Crystal record: Hf2ZrTiNb2N6 (C2)

Hf2ZrTiNb2N6 was built from HfTiNbN3 (Imm2; itself made from TiN by substitution) by replacing 50% of the Ti by Zr in an ordered pattern.

Method
PBEsol: plane-wave DFT (Quantum ESPRESSO), gave the structure
PET-OMAD-S: machine-learned potential, relaxed for itself

Computing times, on virtual CPUs of a shared server
Method | k-points | One run
PBEsol (Quantum ESPRESSO) | 7×6×7 | 4.2 min on 16 CPUs
SCAN (VASP) | 7×6×7 | not given
PET-OMAD-S | n/a | under 1 s on 1 CPU
One run is the wall time to compute the 12-atom cell from scratch, at fixed geometry with those k-points, plus any analysis of its bands, orbitals and charges, which differs between methods.

The density of states is a broadened average over interpolated bands, and can be 20% or more from the value at the Fermi level itself.

Structure
data_Hf2ZrTiNb2N6
_symmetry_space_group_name_H-M 'C2'
_symmetry_Int_Tables_number 5
_cell_length_a 5.404
_cell_length_b 9.451
_cell_length_c 5.399
_cell_angle_alpha 90
_cell_angle_beta 109.2
_cell_angle_gamma 90
loop_
_atom_site_label
_atom_site_fract_x
_atom_site_fract_y
_atom_site_fract_z
N1 0.2558 0.1682 0.2558
N2 0.2424 0.4945 0.2562
N3 0.2434 0.3365 0.7431
Zr1 0 0.0041 0
Ti1 0 0.511 0.5
Nb1 0 0.661 0
Nb2 0 0.1627 0.5
Hf1 0 0.8314 0.5
Hf2 0 0.3314 0

Properties
Property | Method and value
Formation energy (eV/atom) | PBEsol gives −1.715, PET-OMAD-S gives −1.702
Volume per atom (Å³) | PBEsol gives 10.85, PET-OMAD-S gives 10.84
Density of states within 0.4 eV of E_F (states/eV per atom) | PBEsol gives 0.36

It has no band gap in PBEsol.

Stability
At 0 K, PET-OMAD-S finds it unstable, with imaginary vibration at the zone centre (down to 158i cm⁻¹). Its PBEsol energy of mixing from HfTiNbN3 and HfZrNbN3 in the Imm2 structure is +4 meV/atom.